Relaxed structures: ZrPdGe

Films of ZrPdGe with (001) faces were cut to different thicknesses. Each has the bulk's composition, and bare surfaces. The in-plane lattice was held at the bulk's, and all atoms relaxed.

ZrPdGe (Pnma), relaxed in r2SCAN+D3(BJ)-ATM:
{"group": "Pnma", "cell": {"a": 6.681, "b": 3.954, "c": 7.715}, "sites": [["Ge", "4c", 0.248, 0.75, 0.6227], ["Pd", "4c", 0.1413, 0.25, 0.4385], ["Zr", "4c", 0.0298, 0.25, 0.8151]]}

The (001) surface of ZrPdGe (Pnma), 3.8 Å film, relaxed in r2SCAN:
6
Lattice="6.7044 0 0 0 3.9654 0 0 0 15.8294" pbc="T T F"
Zr 0.182 0.991 6.82
Ge 4.86 2.974 6.771
Pd 2.383 2.974 7.745
Pd 4.321 0.991 8.085
Zr 6.522 2.974 9.01
Ge 1.844 0.991 9.058

The (001) surface of ZrPdGe (Pnma), 3.8 Å film, relaxed in PBEsol:
6
Lattice="6.6369 0 0 0 3.9383 0 0 0 15.8294" pbc="T T F"
Zr 0.202 0.985 6.835
Ge 4.79 2.954 6.761
Pd 2.353 2.954 7.729
Pd 4.284 0.985 8.101
Zr 6.435 2.954 8.994
Ge 1.847 0.985 9.069

The (001) surface of ZrPdGe (Pnma), 3.8 Å film, relaxed in r2SCAN+D3(BJ)-ATM:
6
Lattice="6.6814 0 0 0 3.9536 0 0 0 15.8294" pbc="T T F"
Zr 0.192 0.988 6.819
Ge 4.843 2.965 6.762
Pd 2.374 2.965 7.744
Pd 4.307 0.988 8.085
Zr 6.489 2.965 9.011
Ge 1.839 0.988 9.067

The (001) surface of ZrPdGe (Pnma), 7.7 Å film, relaxed in r2SCAN:
12
Lattice="6.7044 0 0 0 3.9654 0 0 0 19.6705" pbc="T T F"
Zr 0.125 0.991 6.715
Ge 4.979 2.974 6.862
Pd 2.379 2.974 7.439
Pd 4.336 0.991 8.345
Ge 1.763 0.991 8.895
Zr 6.532 2.974 9.352
Zr 3.18 2.974 10.318
Ge 5.115 0.991 10.776
Pd 0.984 0.991 11.325
Pd 5.731 2.974 12.231
Ge 1.626 2.974 12.808
Zr 3.477 0.991 12.956

The (001) surface of ZrPdGe (Pnma), 7.7 Å film, relaxed in PBEsol:
12
Lattice="6.6369 0 0 0 3.9383 0 0 0 19.6705" pbc="T T F"
Zr 0.142 0.985 6.743
Ge 4.89 2.954 6.857
Pd 2.335 2.954 7.459
Pd 4.301 0.985 8.34
Ge 1.768 0.985 8.924
Zr 6.474 2.954 9.327
Zr 3.156 2.954 10.344
Ge 5.086 0.985 10.746
Pd 0.982 0.985 11.33
Pd 5.654 2.954 12.211
Ge 1.572 2.954 12.813
Zr 3.461 0.985 12.927

The (001) surface of ZrPdGe (Pnma), 7.7 Å film, relaxed in r2SCAN+D3(BJ)-ATM:
12
Lattice="6.6814 0 0 0 3.9536 0 0 0 19.6705" pbc="T T F"
Zr 0.133 0.988 6.714
Ge 4.955 2.965 6.859
Pd 2.365 2.965 7.438
Pd 4.323 0.988 8.347
Ge 1.759 0.988 8.9
Zr 6.509 2.965 9.349
Zr 3.168 2.965 10.322
Ge 5.1 0.988 10.771
Pd 0.982 0.988 11.323
Pd 5.706 2.965 12.232
Ge 1.614 2.965 12.812
Zr 3.473 0.988 12.957

The (001) surface of ZrPdGe (Pnma), 11.5 Å film, relaxed in r2SCAN:
18
Lattice="6.7044 0 0 0 3.9654 0 0 0 23.5116" pbc="T T F"
Zr 0.138 0.991 6.678
Ge 5.008 2.974 6.852
Pd 2.395 2.974 7.447
Pd 4.345 0.991 8.344
Ge 1.759 0.991 8.86
Zr 6.497 2.974 9.333
Zr 3.18 2.974 10.332
Ge 5.045 0.991 10.801
Pd 0.945 0.991 11.274
Pd 5.759 2.974 12.238
Ge 1.66 2.974 12.711
Zr 3.525 0.991 13.179
Zr 0.208 0.991 14.178
Ge 4.945 2.974 14.652
Pd 2.36 2.974 15.168
Pd 4.309 0.991 16.065
Ge 1.697 0.991 16.659
Zr 6.566 2.974 16.834

The (001) surface of ZrPdGe (Pnma), 11.5 Å film, relaxed in PBEsol:
18
Lattice="6.6369 0 0 0 3.9383 0 0 0 23.5116" pbc="T T F"
Zr 0.152 0.985 6.715
Ge 4.908 2.954 6.853
Pd 2.348 2.954 7.479
Pd 4.3 0.985 8.346
Ge 1.758 0.985 8.896
Zr 6.431 2.954 9.329
Zr 3.148 2.954 10.361
Ge 5.008 0.985 10.792
Pd 0.94 0.985 11.287
Pd 5.697 2.954 12.224
Ge 1.629 2.954 12.72
Zr 3.489 0.985 13.15
Zr 0.206 0.985 14.182
Ge 4.879 2.954 14.616
Pd 2.337 2.954 15.165
Pd 4.289 0.985 16.033
Ge 1.729 0.985 16.659
Zr 6.485 2.954 16.796

The (001) surface of ZrPdGe (Pnma), 11.5 Å film, relaxed in r2SCAN+D3(BJ)-ATM:
18
Lattice="6.6814 0 0 0 3.9536 0 0 0 23.5116" pbc="T T F"
Zr 0.149 0.988 6.683
Ge 4.987 2.965 6.855
Pd 2.385 2.965 7.45
Pd 4.332 0.988 8.352
Ge 1.756 0.988 8.87
Zr 6.474 2.965 9.335
Zr 3.168 2.965 10.339
Ge 5.029 0.988 10.802
Pd 0.942 0.988 11.276
Pd 5.739 2.965 12.236
Ge 1.652 2.965 12.709
Zr 3.513 0.988 13.173
Zr 0.207 0.988 14.176
Ge 4.925 2.965 14.642
Pd 2.349 2.965 15.16
Pd 4.297 0.988 16.061
Ge 1.694 0.988 16.656
Zr 6.533 2.965 16.829

The (001) surface of ZrPdGe (Pnma), 15.4 Å film, relaxed in r2SCAN:
24
Lattice="6.7044 0 0 0 3.9654 0 0 0 27.3526" pbc="T T F"
Zr 0.126 0.991 6.667
Ge 4.991 2.974 6.833
Pd 2.381 2.974 7.437
Pd 4.34 0.991 8.322
Ge 1.757 0.991 8.848
Zr 6.493 2.974 9.322
Zr 3.174 2.974 10.314
Ge 5.043 0.991 10.778
Pd 0.949 0.991 11.263
Pd 5.763 2.974 12.222
Ge 1.657 2.974 12.686
Zr 3.553 0.991 13.16
Zr 0.2 0.991 14.193
Ge 5.009 2.974 14.666
Pd 2.411 2.974 15.13
Pd 4.301 0.991 16.09
Ge 1.691 0.991 16.575
Zr 6.527 2.974 17.039
Zr 3.141 2.974 18.03
Ge 5.109 0.991 18.505
Pd 0.988 0.991 19.031
Pd 5.733 2.974 19.916
Ge 1.639 2.974 20.519
Zr 3.478 0.991 20.685

The (001) surface of ZrPdGe (Pnma), 15.4 Å film, relaxed in PBEsol:
24
Lattice="6.6369 0 0 0 3.9383 0 0 0 27.3526" pbc="T T F"
Zr 0.145 0.985 6.717
Ge 4.917 2.954 6.862
Pd 2.347 2.954 7.479
Pd 4.297 0.985 8.347
Ge 1.75 0.985 8.895
Zr 6.431 2.954 9.339
Zr 3.143 2.954 10.348
Ge 5.001 0.985 10.788
Pd 0.941 0.985 11.288
Pd 5.7 2.954 12.226
Ge 1.633 2.954 12.699
Zr 3.517 0.985 13.154
Zr 0.199 0.985 14.198
Ge 4.951 2.954 14.654
Pd 2.382 2.954 15.127
Pd 4.259 0.985 16.065
Ge 1.682 0.985 16.565
Zr 6.462 2.954 17.005
Zr 3.112 2.954 18.013
Ge 5.069 0.985 18.457
Pd 0.979 0.985 19.005
Pd 5.665 2.954 19.874
Ge 1.598 2.954 20.491
Zr 3.463 0.985 20.636

The (001) surface of ZrPdGe (Pnma), 15.4 Å film, relaxed in r2SCAN+D3(BJ)-ATM:
24
Lattice="6.6814 0 0 0 3.9536 0 0 0 27.3526" pbc="T T F"
Zr 0.136 0.988 6.677
Ge 4.972 2.965 6.841
Pd 2.371 2.965 7.446
Pd 4.326 0.988 8.334
Ge 1.751 0.988 8.863
Zr 6.47 2.965 9.33
Zr 3.162 2.965 10.325
Ge 5.026 0.988 10.784
Pd 0.945 0.988 11.27
Pd 5.74 2.965 12.225
Ge 1.649 2.965 12.69
Zr 3.54 0.988 13.159
Zr 0.199 0.988 14.194
Ge 4.99 2.965 14.663
Pd 2.4 2.965 15.127
Pd 4.285 0.988 16.083
Ge 1.685 0.988 16.569
Zr 6.503 2.965 17.028
Zr 3.129 2.965 18.022
Ge 5.092 0.988 18.49
Pd 0.985 0.988 19.019
Pd 5.712 2.965 19.906
Ge 1.631 2.965 20.511
Zr 3.476 0.988 20.676
